Relaxed structures: W4BO

Films of W4BO with (100) faces were cut to different thicknesses. Each has the bulk's composition, and bare surfaces. The in-plane lattice was held at the bulk's, and all atoms relaxed.

The (100) surface of W4BO (I-4m2), 4.4 Å film, relaxed in PBE (GPAW):
12
Lattice="4.3547 0 0 0 8.0401 0 0 0 15.1771" pbc="T T F"
O 2.177 0.696 5.861
B 0 5.698 6.148
W 0 7.823 6.24
W 2.177 5.541 6.708
W 2.177 2.474 6.786
W 0 3.899 7.346
W 2.177 7.919 7.831
W 0 6.494 8.391
W 0 1.52 8.469
W 2.177 3.803 8.937
B 2.177 1.678 9.029
O 0 4.716 9.316

The (100) surface of W4BO (I-4m2), 6.5 Å film, relaxed in PBE (GPAW):
18
Lattice="4.3547 0 0 0 8.0401 0 0 0 17.3543" pbc="T T F"
O 2.177 0.327 5.838
B 0 5.93 6.205
W 0 0.097 6.408
W 2.177 2.246 6.583
W 2.177 6.07 6.613
W 0 3.805 6.691
W 0 1.257 8.677
B 2.177 1.963 8.677
O 0 4.057 8.677
W 2.177 4.262 8.677
W 0 6.132 8.677
W 2.177 7.689 8.677
W 0 3.805 10.664
W 2.177 6.07 10.741
W 2.177 2.246 10.771
W 0 0.097 10.947
B 0 5.93 11.149
O 2.177 0.327 11.516

The (100) surface of W4BO (I-4m2), 8.7 Å film, relaxed in PBE (GPAW):
24
Lattice="4.3547 0 0 0 8.0401 0 0 0 19.5314" pbc="T T F"
B 0 5.909 6.001
O 2.177 0.4 6.094
W 2.177 5.713 6.52
W 0 7.991 6.537
W 2.177 2.329 6.624
W 0 3.842 6.634
W 2.177 7.852 8.21
O 0 4.024 8.642
W 2.177 4.224 8.633
W 0 6.188 8.593
B 2.177 1.973 8.74
W 0 1.817 8.769
W 2.177 5.837 10.763
B 0 5.993 10.791
O 2.177 0.004 10.889
W 0 0.204 10.898
W 2.177 2.168 10.939
W 0 3.832 11.322
W 0 6.349 12.907
W 2.177 7.862 12.897
W 0 1.692 13.011
W 2.177 3.971 12.994
O 0 4.42 13.437
B 2.177 1.889 13.53
